Ge3Si7 (Cm)

The starting structure is that of Si (Fd-3m), with 3/10 of the Si replaced by Ge in one ordered arrangement.

How was it computed?
We optimised the atoms and lattice with plane-wave LDA in our DFT code, keeping the symmetry. We then ran the hybrid PBE0@PBE (GPAW) on the result.

Computing times, on virtual CPUs of a shared Intel Xeon (Granite Rapids) server
Method | k-points | One run
LDA (our DFT code) | 7×7×7 | 3.7 min on 1 CPU
r2SCAN (our DFT code) | 7×7×7 | 2.4 min on 2 CPUs
PBE0@PBE (GPAW) | 4×4×4 | not given
One run is the wall time to compute the 10-atom cell from scratch, at fixed geometry with those k-points, plus any analysis of its bands, orbitals and charges, which differs between methods.

The PBE0@PBE k-mesh misses a band edge, which was reached by a step of 0.11 eV along the LDA bands.

Where are the atoms?
The crystal is monoclinic (Cm). Its primitive cell in JSON:
{"lattice_angstrom": [[0.0, -3.8651, 0.0], [-3.15, 1.9326, -5.5703], [6.3012, 1.9326, -5.5682]], "species": ["Si", "Si", "Si", "Si", "Si", "Si", "Si", "Ge", "Ge", "Ge"], "fractional": [[0.8002, 0.1511, 0.4492], [0.2008, 0.0977, 0.304], [0.7964, 0.8987, 0.6942], [0.0038, 0.7504, 0.2573], [0.5992, 0.5503, 0.648], [0.9997, 0.4974, 0.502], [0.5998, 0.304, 0.8956], [0.3987, 0.9526, 0.8449], [0.4037, 0.7025, 0.1049], [0.1976, 0.3453, 0.0498]]}

What does the calculation predict?
Property | LDA | PBE0@PBE
Band gap (eV) | 0.43 | 1.64
Formation energy (eV/atom) | 0.006 | n/a
Volume per atom (Å³) | 20.35 | n/a
Bulk modulus (GPa) | 90 | n/a

In LDA the gap is indirect; the valence edge is mainly Si p and Ge p. The tight-binding model GFN1-xTB disagrees on the volume per atom, giving 22.63 Å³.

What has been measured?
The measured highest zone-centre phonon is 499 cm⁻¹ (quoted by Yin et al., 2003; on samples of about this composition whose sites are disordered), while LDA gives 500 cm⁻¹.

What is known of its stability?
At 0 K, LDA finds no imaginary vibration at the zone centre.